Relaxed structures: Cd2V2O7

In Cd2V2O7, every Cd atom was replaced by Mg, Ca or Hg. Each began in the structure of Cd2V2O7, and the atoms and the lattice relaxed within its symmetry.

Cd2V2O7 (C2/m), relaxed in r2SCAN (VASP):
{"group": "C2/m", "cell": {"a": 7.056, "b": 9.064, "c": 5.006, "beta": 102.92}, "sites": [["Cd", "4g", 0, 0.3058, 0], ["O", "2c", 0, 0, 0.5], ["O", "4i", 0.105, 0.5, 0.2887], ["O", "8j", 0.2378, 0.1552, 0.2207], ["V", "4i", 0.227, 0, 0.4085]]}

Mg2V2O7 (C2/m), relaxed in r2SCAN (VASP):
{"group": "C2/m", "cell": {"a": 6.334, "b": 8.622, "c": 4.95, "beta": 102.19}, "sites": [["Mg", "4g", 0, 0.3153, 0], ["O", "2c", 0, 0, 0.5], ["O", "4i", 0.0795, 0.5, 0.2773], ["O", "8j", 0.2295, 0.1657, 0.2052], ["V", "4i", 0.247, 0, 0.3949]]}

Mg2V2O7 (C2/m), held on the lattice of Cd2V2O7, relaxed in r2SCAN (VASP):
{"group": "C2/m", "cell": {"a": 7.06, "b": 9.062, "c": 5.006, "beta": 102.95}, "sites": [["Mg", "4g", 0, 0.3214, 0], ["O", "2c", 0, 0, 0.5], ["O", "4i", 0.1033, 0.5, 0.2806], ["O", "8j", 0.2295, 0.1549, 0.2089], ["V", "4i", 0.2267, 0, 0.4038]]}

Mg2V2O7 (C2/m), held on the lattice of Cd2V2O7, relaxed in PBEsol (VASP):
{"group": "C2/m", "cell": {"a": 6.986, "b": 9.056, "c": 5.014, "beta": 103.0}, "sites": [["Mg", "4g", 0, 0.3206, 0], ["O", "2c", 0, 0, 0.5], ["O", "4i", 0.1013, 0.5, 0.2817], ["O", "8j", 0.2289, 0.1553, 0.2079], ["V", "4i", 0.2279, 0, 0.4024]]}
